Relaxed structures: FeSb2

Films of FeSb2 with (001) faces were cut to different thicknesses. Each has the bulk's composition, and bare surfaces. The in-plane lattice was held at the bulk's, and all atoms relaxed.

The (001) surface of FeSb2 (Pnnm), 4.7 Å film, spin-polarized, relaxed in PBEsol (VASP):
9
Lattice="5.7739 0 0 0 6.429 0 0 0 16.1186" pbc="T T F"
Sb 1.102 2.231 6.556
Sb 4.672 4.198 6.556
Fe 0 0 6.933
Sb 3.839 1.032 8.059
Fe 2.887 3.215 8.059
Sb 1.935 5.397 8.059
Fe 0 0 9.186
Sb 1.102 2.231 9.563
Sb 4.672 4.198 9.563

The (001) surface of FeSb2 (Pnnm), 6.2 Å film, relaxed in PBEsol (VASP) (doubtful):
12
Lattice="5.7739 0 0 0 6.429 0 0 0 17.678" pbc="T T F"
Sb 1.14 2.154 6.578
Sb 4.634 4.275 6.578
Fe 0 0 6.693
Sb 3.982 0.963 8
Fe 2.887 3.215 8.041
Sb 1.792 5.466 8
Fe 0 0 9.637
Sb 1.095 2.252 9.678
Sb 4.679 4.177 9.678
Fe 2.887 3.215 10.985
Sb 4.027 1.061 11.1
Sb 1.747 5.368 11.1

The (001) surface of FeSb2 (Pnnm), 7.8 Å film, relaxed in PBEsol (VASP) (doubtful):
15
Lattice="5.7739 0 0 0 6.429 0 0 0 19.2373" pbc="T T F"
Sb 1.137 2.16 6.531
Sb 4.637 4.269 6.531
Fe 0 0 6.677
Sb 3.994 0.959 8.027
Sb 1.78 5.47 8.027
Fe 2.887 3.215 8.055
Fe 0 0 9.619
Sb 1.101 2.265 9.619
Sb 4.673 4.164 9.619
Sb 3.994 0.959 11.211
Fe 2.887 3.215 11.182
Sb 1.78 5.47 11.211
Fe 0 0 12.561
Sb 1.137 2.16 12.706
Sb 4.637 4.269 12.706
